Relaxed structures: RbAu3Si

Biaxial strain was applied to RbAu3Si in the (11-20) plane. Positive strain is tensile. Indices refer to the conventional cell of the ordered crystal (R3m). The atoms and the rest of the lattice relaxed, so that the only stress is the imposed one.

RbAu3Si (R3m), relaxed in HSE06 (our DFT code):
{"group": "R3m", "cell": {"a": 6.851, "c": 8.746}, "sites": [["Au", "9b", 0.0499, 0.5249, 0.0227], ["Rb", "3a", 0, 0, 0.9994], ["Si", "3a", 0, 0, 0.5866]]}

RbAu3Si (R3m), relaxed in r2SCAN (our DFT code):
{"group": "R3m", "cell": {"a": 6.805, "c": 8.766}, "sites": [["Au", "9b", 0.0508, 0.5254, 0.0221], ["Rb", "3a", 0, 0, 0.9994], ["Si", "3a", 0, 0, 0.5884]]}

RbAu3Si (R3m), relaxed in N12 (VASP):
{"group": "R3m", "cell": {"a": 6.845, "c": 8.508}, "sites": [["Au", "9b", 0.0459, 0.523, 0.0229], ["Rb", "3a", 0, 0, 0.0014], ["Si", "3a", 0, 0, 0.5837]]}

RbAu3Si (R3m), relaxed in LDA (GPAW):
{"group": "R3m", "cell": {"a": 6.752, "c": 8.417}, "sites": [["Au", "9b", 0.0524, 0.5262, 0.0214], ["Rb", "3a", 0, 0, 0.9993], ["Si", "3a", 0, 0, 0.5903]]}

RbAu3Si (R3m), relaxed in HISS (our DFT code):
{"group": "R3m", "cell": {"a": 6.852, "c": 8.637}, "sites": [["Au", "9b", 0.0491, 0.5245, 0.0231], ["Rb", "3a", 0, 0, 0.0001], ["Si", "3a", 0, 0, 0.5844]]}

RbAu3Si (R3m), relaxed in optB88-vdW (SIESTA):
{"group": "R3m", "cell": {"a": 6.916, "c": 8.605}, "sites": [["Au", "9b", 0.0507, 0.5253, 0.0214], ["Rb", "3a", 0, 0, 0.9998], ["Si", "3a", 0, 0, 0.59]]}

RbAu3Si (R3m), +0.5% biaxial strain in the (11-20) plane, relaxed in HSE06 (our DFT code):
{"group": "Cm", "cell": {"a": 7.08, "b": 6.821, "c": 4.938, "beta": 92.23}, "sites": [["Au", "2a", 0.4982, 0, 0.927], ["Au", "4b", 0.2851, 0.2128, 0.5026], ["Rb", "2a", 0.4998, 0.5, 0.0015], ["Si", "2a", 0.0857, 0.5, 0.4123]]}

RbAu3Si (R3m), +0.5% biaxial strain in the (11-20) plane, relaxed in PBEsol (our DFT code):
{"group": "Cm", "cell": {"a": 6.952, "b": 6.748, "c": 4.868, "beta": 91.59}, "sites": [["Au", "2a", 0.497, 0, 0.9239], ["Au", "4b", 0.2847, 0.2114, 0.5053], ["Rb", "2a", 0.4998, 0.5, 0.0029], ["Si", "2a", 0.0877, 0.5, 0.4086]]}

RbAu3Si (R3m), +0.5% biaxial strain in the (11-20) plane, relaxed in r2SCAN (our DFT code):
{"group": "Cm", "cell": {"a": 7.077, "b": 6.776, "c": 4.921, "beta": 92.73}, "sites": [["Au", "2a", 0.4971, 0, 0.9267], ["Au", "4b", 0.2847, 0.2122, 0.5037], ["Rb", "2a", 0.4998, 0.5, 0.0014], ["Si", "2a", 0.0875, 0.5, 0.4105]]}

RbAu3Si (R3m), +0.5% biaxial strain in the (11-20) plane, relaxed in N12 (VASP):
{"group": "Cm", "cell": {"a": 6.947, "b": 6.813, "c": 4.888, "beta": 90.79}, "sites": [["Au", "2a", 0.001, 0.5, 0.9299], ["Au", "4b", 0.2841, 0.216, 0.5008], ["Rb", "2a", 0.0022, 0, 0.0001], ["Si", "2a", 0.0825, 0.5, 0.4145]]}

RbAu3Si (R3m), +0.5% biaxial strain in the (11-20) plane, relaxed in LDA (GPAW):
{"group": "Cm", "cell": {"a": 6.866, "b": 6.718, "c": 4.827, "beta": 90.94}, "sites": [["Au", "2a", 0.4967, 0, 0.9238], ["Au", "4b", 0.2841, 0.2114, 0.5063], ["Rb", "2a", 0.0004, 0, 0.0028], ["Si", "2a", 0.0886, 0.5, 0.407]]}

RbAu3Si (R3m), +0.5% biaxial strain in the (11-20) plane, relaxed in HISS (our DFT code):
{"group": "Cm", "cell": {"a": 7.021, "b": 6.821, "c": 4.917, "beta": 91.55}, "sites": [["Au", "2a", 0.4995, 0, 0.9266], ["Au", "4b", 0.2852, 0.2136, 0.5022], ["Rb", "2a", 0.0008, 0, 0.0012], ["Si", "2a", 0.0832, 0.5, 0.4139]]}

RbAu3Si (R3m), +0.5% biaxial strain in the (11-20) plane, relaxed in optB88-vdW (SIESTA):
{"group": "Cm", "cell": {"a": 7.025, "b": 6.881, "c": 4.941, "beta": 90.85}, "sites": [["Au", "2a", 0.4969, 0, 0.9264], ["Au", "4b", 0.2838, 0.2127, 0.505], ["Rb", "2a", 0.0009, 0, 0.0017], ["Si", "2a", 0.0885, 0.5, 0.4081]]}

RbAu3Si (R3m), +1% biaxial strain in the (11-20) plane, relaxed in HSE06 (our DFT code):
{"group": "Cm", "cell": {"a": 7.116, "b": 6.793, "c": 4.963, "beta": 92.23}, "sites": [["Au", "2a", 0.4986, 0, 0.9267], ["Au", "4b", 0.2851, 0.2131, 0.5029], ["Rb", "2a", 0.0002, 0, 0.0023], ["Si", "2a", 0.085, 0.5, 0.4114]]}

RbAu3Si (R3m), +1% biaxial strain in the (11-20) plane, relaxed in PBEsol (our DFT code):
{"group": "Cm", "cell": {"a": 6.986, "b": 6.711, "c": 4.892, "beta": 91.59}, "sites": [["Au", "2a", 0.4995, 0, 0.9207], ["Au", "4b", 0.2839, 0.2123, 0.5073], ["Rb", "2a", 0.0012, 0, 0.0055], ["Si", "2a", 0.0854, 0.5, 0.4054]]}

RbAu3Si (R3m), +1% biaxial strain in the (11-20) plane, relaxed in r2SCAN (our DFT code):
{"group": "Cm", "cell": {"a": 7.113, "b": 6.747, "c": 4.946, "beta": 92.73}, "sites": [["Au", "2a", 0.4974, 0, 0.9263], ["Au", "4b", 0.2848, 0.2124, 0.504], ["Rb", "2a", 0.0002, 0, 0.0022], ["Si", "2a", 0.0868, 0.5, 0.4095]]}

RbAu3Si (R3m), +1% biaxial strain in the (11-20) plane, relaxed in N12 (VASP):
{"group": "Cm", "cell": {"a": 6.982, "b": 6.781, "c": 4.913, "beta": 90.79}, "sites": [["Au", "2a", 0.0019, 0.5, 0.929], ["Au", "4b", 0.2839, 0.2163, 0.5013], ["Rb", "2a", 0.0028, 0, 0.0012], ["Si", "2a", 0.0814, 0.5, 0.4133]]}

RbAu3Si (R3m), +1% biaxial strain in the (11-20) plane, relaxed in LDA (GPAW):
{"group": "Cm", "cell": {"a": 6.9, "b": 6.493, "c": 4.851, "beta": 90.94}, "sites": [["Au", "2a", 0.0363, 0.5, 0.8812], ["Au", "4b", 0.2731, 0.2259, 0.5324], ["Rb", "2a", 0.0177, 0, 0.0332], ["Si", "2a", 0.0537, 0.5, 0.3668]]}

RbAu3Si (R3m), +1% biaxial strain in the (11-20) plane, relaxed in HISS (our DFT code):
{"group": "Cm", "cell": {"a": 7.055, "b": 6.791, "c": 4.942, "beta": 91.55}, "sites": [["Au", "2a", 0.0002, 0.5, 0.9257], ["Au", "4b", 0.285, 0.214, 0.5028], ["Rb", "2a", 0.0014, 0, 0.0022], ["Si", "2a", 0.0822, 0.5, 0.4126]]}

RbAu3Si (R3m), +1% biaxial strain in the (11-20) plane, relaxed in optB88-vdW (SIESTA):
{"group": "Cm", "cell": {"a": 7.06, "b": 6.848, "c": 4.966, "beta": 90.85}, "sites": [["Au", "2a", 0.498, 0, 0.9244], ["Au", "4b", 0.2835, 0.2133, 0.5062], ["Rb", "2a", 0.0018, 0, 0.0033], ["Si", "2a", 0.0871, 0.5, 0.406]]}

RbAu3Si (R3m), +1.5% biaxial strain in the (11-20) plane, relaxed in HSE06 (our DFT code):
{"group": "Cm", "cell": {"a": 7.151, "b": 6.765, "c": 4.987, "beta": 92.23}, "sites": [["Au", "2a", 0.4989, 0, 0.9264], ["Au", "4b", 0.2851, 0.2134, 0.5031], ["Rb", "2a", 0.0006, 0, 0.003], ["Si", "2a", 0.0842, 0.5, 0.4105]]}

RbAu3Si (R3m), +1.5% biaxial strain in the (11-20) plane, relaxed in PBEsol (our DFT code):
{"group": "Cm", "cell": {"a": 7.021, "b": 6.673, "c": 4.916, "beta": 91.59}, "sites": [["Au", "2a", 0.0017, 0.5, 0.9179], ["Au", "4b", 0.2833, 0.2132, 0.5089], ["Rb", "2a", 0.0025, 0, 0.0078], ["Si", "2a", 0.0832, 0.5, 0.4026]]}

RbAu3Si (R3m), +1.5% biaxial strain in the (11-20) plane, relaxed in r2SCAN (our DFT code):
{"group": "Cm", "cell": {"a": 7.148, "b": 6.718, "c": 4.97, "beta": 92.73}, "sites": [["Au", "2a", 0.4977, 0, 0.9262], ["Au", "4b", 0.2848, 0.2127, 0.5042], ["Rb", "2a", 0.0005, 0, 0.0029], ["Si", "2a", 0.086, 0.5, 0.4086]]}

RbAu3Si (R3m), +1.5% biaxial strain in the (11-20) plane, relaxed in N12 (VASP):
{"group": "Cm", "cell": {"a": 7.016, "b": 6.75, "c": 4.937, "beta": 90.79}, "sites": [["Au", "2a", 0.0027, 0.5, 0.9281], ["Au", "4b", 0.2838, 0.2167, 0.5019], ["Rb", "2a", 0.0033, 0, 0.0022], ["Si", "2a", 0.0803, 0.5, 0.412]]}

RbAu3Si (R3m), +1.5% biaxial strain in the (11-20) plane, relaxed in LDA (GPAW):
{"group": "Cm", "cell": {"a": 6.934, "b": 6.626, "c": 4.875, "beta": 90.94}, "sites": [["Au", "2a", 0.0046, 0.5, 0.9131], ["Au", "4b", 0.2814, 0.2143, 0.5125], ["Rb", "2a", 0.0047, 0, 0.0111], ["Si", "2a", 0.0817, 0.5, 0.397]]}

RbAu3Si (R3m), +1.5% biaxial strain in the (11-20) plane, relaxed in HISS (our DFT code):
{"group": "Cm", "cell": {"a": 7.09, "b": 6.763, "c": 4.966, "beta": 91.55}, "sites": [["Au", "2a", 0.0007, 0.5, 0.9251], ["Au", "4b", 0.285, 0.2144, 0.5032], ["Rb", "2a", 0.0019, 0, 0.0032], ["Si", "2a", 0.0813, 0.5, 0.4115]]}

RbAu3Si (R3m), +1.5% biaxial strain in the (11-20) plane, relaxed in optB88-vdW (SIESTA):
{"group": "Cm", "cell": {"a": 7.095, "b": 6.799, "c": 4.991, "beta": 90.85}, "sites": [["Au", "2a", 0.0028, 0.5, 0.918], ["Au", "4b", 0.2819, 0.2153, 0.5096], ["Rb", "2a", 0.0045, 0, 0.0082], ["Si", "2a", 0.0829, 0.5, 0.4008]]}

RbAu3Si (R3m), +1.5% biaxial strain in the (11-20) plane, other dimensions held, relaxed in HSE06 (our DFT code):
{"group": "Cm", "cell": {"a": 7.151, "b": 6.851, "c": 4.987, "beta": 92.23}, "sites": [["Au", "2a", 0.4984, 0, 0.9275], ["Au", "4b", 0.2851, 0.213, 0.5024], ["Rb", "2a", 0.4999, 0.5, 0.0016], ["Si", "2a", 0.0854, 0.5, 0.4122]]}

RbAu3Si (R3m), +1.5% biaxial strain in the (11-20) plane, other dimensions held, relaxed in PBEsol (our DFT code):
{"group": "Cm", "cell": {"a": 7.021, "b": 6.782, "c": 4.916, "beta": 91.59}, "sites": [["Au", "2a", 0.4971, 0, 0.9239], ["Au", "4b", 0.2848, 0.2114, 0.5053], ["Rb", "2a", 0.5, 0.5, 0.0031], ["Si", "2a", 0.0873, 0.5, 0.4085]]}

RbAu3Si (R3m), +1.5% biaxial strain in the (11-20) plane, other dimensions held, relaxed in r2SCAN (our DFT code):
{"group": "Cm", "cell": {"a": 7.148, "b": 6.805, "c": 4.97, "beta": 92.73}, "sites": [["Au", "2a", 0.4972, 0, 0.9272], ["Au", "4b", 0.2847, 0.2122, 0.5036], ["Rb", "2a", 0.4999, 0.5, 0.0015], ["Si", "2a", 0.0874, 0.5, 0.4102]]}

RbAu3Si (R3m), +1.5% biaxial strain in the (11-20) plane, other dimensions held, relaxed in N12 (VASP):
{"group": "Cm", "cell": {"a": 7.016, "b": 6.845, "c": 4.937, "beta": 90.79}, "sites": [["Au", "2a", 0.0016, 0.5, 0.9304], ["Au", "4b", 0.2841, 0.2163, 0.5003], ["Rb", "2a", 0.0024, 0, 0], ["Si", "2a", 0.0817, 0.5, 0.415]]}

RbAu3Si (R3m), +1.5% biaxial strain in the (11-20) plane, other dimensions held, relaxed in LDA (GPAW):
{"group": "Cm", "cell": {"a": 6.934, "b": 6.752, "c": 4.875, "beta": 90.94}, "sites": [["Au", "2a", 0.4969, 0, 0.9236], ["Au", "4b", 0.2842, 0.2115, 0.5063], ["Rb", "2a", 0.0006, 0, 0.0031], ["Si", "2a", 0.088, 0.5, 0.4069]]}

RbAu3Si (R3m), +1.5% biaxial strain in the (11-20) plane, other dimensions held, relaxed in HISS (our DFT code):
{"group": "Cm", "cell": {"a": 7.09, "b": 6.852, "c": 4.966, "beta": 91.55}, "sites": [["Au", "2a", 0.4998, 0, 0.9271], ["Au", "4b", 0.2852, 0.2138, 0.5019], ["Rb", "2a", 0.0009, 0, 0.0012], ["Si", "2a", 0.0827, 0.5, 0.4141]]}

RbAu3Si (R3m), +1.5% biaxial strain in the (11-20) plane, other dimensions held, relaxed in optB88-vdW (SIESTA):
{"group": "Cm", "cell": {"a": 7.095, "b": 6.917, "c": 4.991, "beta": 90.85}, "sites": [["Au", "2a", 0.4974, 0, 0.9255], ["Au", "4b", 0.2836, 0.2128, 0.5055], ["Rb", "2a", 0.0013, 0, 0.0022], ["Si", "2a", 0.088, 0.5, 0.4074]]}
